Computed properties of VAsBr (Cmmm)

This crystal was modelled from NbNF (Cmmm; itself made from VO2 by substitution) by replacing Nb by V, then replacing N by As, then replacing F by Br.

How was it computed?
The geometry is from PBEsol (420 eV cutoff) under symmetry constraints. Single-point runs followed with the hybrid HSE03 and r2SCAN.

Computing times, on virtual CPUs of a shared Intel Xeon (Granite Rapids) server
Method | k-points | One run
PBEsol | 6×6×6 | 2.4 min on 4 CPUs
r2SCAN | 6×6×6 | 2.1 min on 4 CPUs
HSE03 | 3×3×3 | 9.7 min on 6 CPUs
One run is the wall time to compute the 12-atom cell from scratch, at fixed geometry with those k-points, plus any analysis of its bands, orbitals and charges, which differs between methods.

The cell's proportions changed by 35% as it relaxed. A machine-learned potential finds that this structure, once disturbed, distorts and gains at least 103 meV per atom. The density of states is a broadened average over interpolated bands, and can be 20% or more from the value at the Fermi level itself. The formation energy's elemental references include the Br2 molecule. Bulk VAsBr was computed with one antiparallel order, which can lower its symmetry. At its relaxed geometry under PBEsol, the parallel order ends about 115 meV per magnetic atom higher, and no other order was tried.

Where are the atoms?
The crystal is orthorhombic (Cmmm). Its 12-atom cell in POSCAR format:
VAsBr
1.0
0 0 6.4729
-4.477 4.2889 -3.2364
-4.477 -4.2889 3.2364
As Br V
4 4 4
Direct
0.7914 0.2914 0.7086
0.2086 0.7086 0.2914
0.2914 0.2914 0.7086
0.7086 0.7086 0.2914
0.25 0.2082 0.2082
0.25 0.7918 0.7918
0.75 0.2082 0.2082
0.75 0.7918 0.7918
0 0 0
0.25 0.5 0.5
0.5 0 0
0.75 0.5 0.5

What does the calculation predict?
Property | PBEsol | HSE03 | r2SCAN
Formation energy (eV/atom) | −0.316 | n/a | n/a
Spin moment per atom (μB) | 0.00 | 0.11 | 0.09
Volume per atom (Å³) | 20.71 | n/a | n/a
Density of states within 0.4 eV of E_F (states/eV per atom) | 0.62 | n/a | 0.47

It has no band gap in PBEsol, and the states at the Fermi level are mainly V d.